Relaxed structures: SnSi3C2Ge2

In SnSi3C2Ge2, one Si atom in 12 (next to 3 C and 1 Ge) was replaced by Al, In or Bi. All runs used one cell of 32 atoms, in which the atoms and the lattice relaxed.

Al substituting for Si (next to 3 C and 1 Ge) in SnSi3C2Ge2 (P3m1), 1 in 12, relaxed in r2SCAN:
{"group": "P3m1", "cell": {"a": 7.2, "c": 12.132}, "sites": [["Al", "1a", 0, 0, 0.0354], ["C", "1b", "1/3", "2/3", 0.7473], ["C", "1c", "2/3", "1/3", 0.9938], ["C", "3d", 0.1742, 0.3484, 0.9933], ["C", "3d", 0.3331, 0.1666, 0.7502], ["Ge", "1a", 0, 0, 0.2372], ["Ge", "1c", "2/3", "1/3", 0.5093], ["Ge", "3d", 0.0028, 0.5014, 0.2348], ["Ge", "3d", 0.1668, 0.3337, 0.511], ["Si", "1b", "1/3", "2/3", 0.5938], ["Si", "1c", "2/3", "1/3", 0.3133], ["Si", "3d", 0.0147, 0.5074, 0.0354], ["Si", "3d", 0.1659, 0.3318, 0.3175], ["Si", "3d", 0.3336, 0.1668, 0.5951], ["Sn", "1c", "2/3", "1/3", 0.813], ["Sn", "3d", 0.1682, 0.3364, 0.8123]]}

Al substituting for Si (next to 3 C and 1 Ge) in SnSi3C2Ge2 (P3m1), 1 in 12, relaxed in PBEsol:
{"group": "P3m1", "cell": {"a": 7.171, "c": 12.136}, "sites": [["Al", "1a", 0, 0, 0.0337], ["C", "1b", "1/3", "2/3", 0.748], ["C", "1c", "2/3", "1/3", 0.9944], ["C", "3d", 0.1744, 0.3487, 0.9932], ["C", "3d", 0.3332, 0.1666, 0.7513], ["Ge", "1a", 0, 0, 0.2356], ["Ge", "1c", "2/3", "1/3", 0.5091], ["Ge", "3d", 0.0032, 0.5016, 0.2335], ["Ge", "3d", 0.1667, 0.3334, 0.5111], ["Si", "1b", "1/3", "2/3", 0.5945], ["Si", "1c", "2/3", "1/3", 0.3133], ["Si", "3d", 0.0139, 0.507, 0.0343], ["Si", "3d", 0.1658, 0.3316, 0.3179], ["Si", "3d", 0.3338, 0.1669, 0.5961], ["Sn", "1c", "2/3", "1/3", 0.8137], ["Sn", "3d", 0.1682, 0.3364, 0.8126]]}

In substituting for Si (next to 3 C and 1 Ge) in SnSi3C2Ge2 (P3m1), 1 in 12, relaxed in r2SCAN:
{"group": "P3m1", "cell": {"a": 7.25, "c": 12.16}, "sites": [["C", "1b", "1/3", "2/3", 0.7461], ["C", "1c", "2/3", "1/3", 0.9927], ["C", "3d", 0.1832, 0.3663, 0.9903], ["C", "3d", 0.333, 0.1665, 0.7502], ["Ge", "1a", 0, 0, 0.25], ["Ge", "1c", "2/3", "1/3", 0.509], ["Ge", "3d", 0.0025, 0.5013, 0.234], ["Ge", "3d", 0.1674, 0.3349, 0.5121], ["In", "1a", 0, 0, 0.0398], ["Si", "1b", "1/3", "2/3", 0.594], ["Si", "1c", "2/3", "1/3", 0.312], ["Si", "3d", 0.0225, 0.5112, 0.0338], ["Si", "3d", 0.1688, 0.3376, 0.319], ["Si", "3d", 0.3337, 0.1668, 0.5949], ["Sn", "1c", "2/3", "1/3", 0.8129], ["Sn", "3d", 0.169, 0.3381, 0.811]]}

In substituting for Si (next to 3 C and 1 Ge) in SnSi3C2Ge2 (P3m1), 1 in 12, relaxed in PBEsol:
{"group": "P3m1", "cell": {"a": 7.218, "c": 12.171}, "sites": [["C", "1b", "1/3", "2/3", 0.747], ["C", "1c", "2/3", "1/3", 0.9932], ["C", "3d", 0.1827, 0.3654, 0.9902], ["C", "3d", 0.333, 0.1665, 0.7511], ["Ge", "1a", 0, 0, 0.2486], ["Ge", "1c", "2/3", "1/3", 0.5089], ["Ge", "3d", 0.0023, 0.5012, 0.2324], ["Ge", "3d", 0.1674, 0.3347, 0.512], ["In", "1a", 0, 0, 0.0387], ["Si", "1b", "1/3", "2/3", 0.5949], ["Si", "1c", "2/3", "1/3", 0.3125], ["Si", "3d", 0.0204, 0.5102, 0.0327], ["Si", "3d", 0.1691, 0.3383, 0.3192], ["Si", "3d", 0.3338, 0.1669, 0.5959], ["Sn", "1c", "2/3", "1/3", 0.8134], ["Sn", "3d", 0.1689, 0.3378, 0.8113]]}

Bi substituting for Si (next to 3 C and 1 Ge) in SnSi3C2Ge2 (P3m1), 1 in 12, relaxed in r2SCAN:
{"group": "P3m1", "cell": {"a": 7.353, "c": 12.065}, "sites": [["Bi", "1a", 0, 0, 0.0329], ["C", "1b", "1/3", "2/3", 0.744], ["C", "1c", "2/3", "1/3", 0.9939], ["C", "3d", 0.1936, 0.3873, 0.9901], ["C", "3d", 0.3331, 0.1665, 0.7513], ["Ge", "1a", 0, 0, 0.2565], ["Ge", "1c", "2/3", "1/3", 0.5107], ["Ge", "3d", 0.0011, 0.5006, 0.2359], ["Ge", "3d", 0.1665, 0.333, 0.513], ["Si", "1b", "1/3", "2/3", 0.5894], ["Si", "1c", "2/3", "1/3", 0.3116], ["Si", "3d", 0.0286, 0.5143, 0.0363], ["Si", "3d", 0.1704, 0.3408, 0.3176], ["Si", "3d", 0.334, 0.167, 0.5934], ["Sn", "1c", "2/3", "1/3", 0.8135], ["Sn", "3d", 0.1699, 0.3399, 0.8088]]}

Bi substituting for Si (next to 3 C and 1 Ge) in SnSi3C2Ge2 (P3m1), 1 in 12, relaxed in PBEsol:
{"group": "P3m1", "cell": {"a": 7.323, "c": 12.064}, "sites": [["Bi", "1a", 0, 0, 0.033], ["C", "1b", "1/3", "2/3", 0.7449], ["C", "1c", "2/3", "1/3", 0.9945], ["C", "3d", 0.193, 0.386, 0.9899], ["C", "3d", 0.3332, 0.1666, 0.7521], ["Ge", "1a", 0, 0, 0.2568], ["Ge", "1c", "2/3", "1/3", 0.5106], ["Ge", "3d", 0.0005, 0.5002, 0.2342], ["Ge", "3d", 0.1665, 0.333, 0.5129], ["Si", "1b", "1/3", "2/3", 0.5903], ["Si", "1c", "2/3", "1/3", 0.3121], ["Si", "3d", 0.0257, 0.5128, 0.035], ["Si", "3d", 0.1712, 0.3423, 0.3177], ["Si", "3d", 0.3341, 0.167, 0.5943], ["Sn", "1c", "2/3", "1/3", 0.8138], ["Sn", "3d", 0.1697, 0.3395, 0.8091]]}
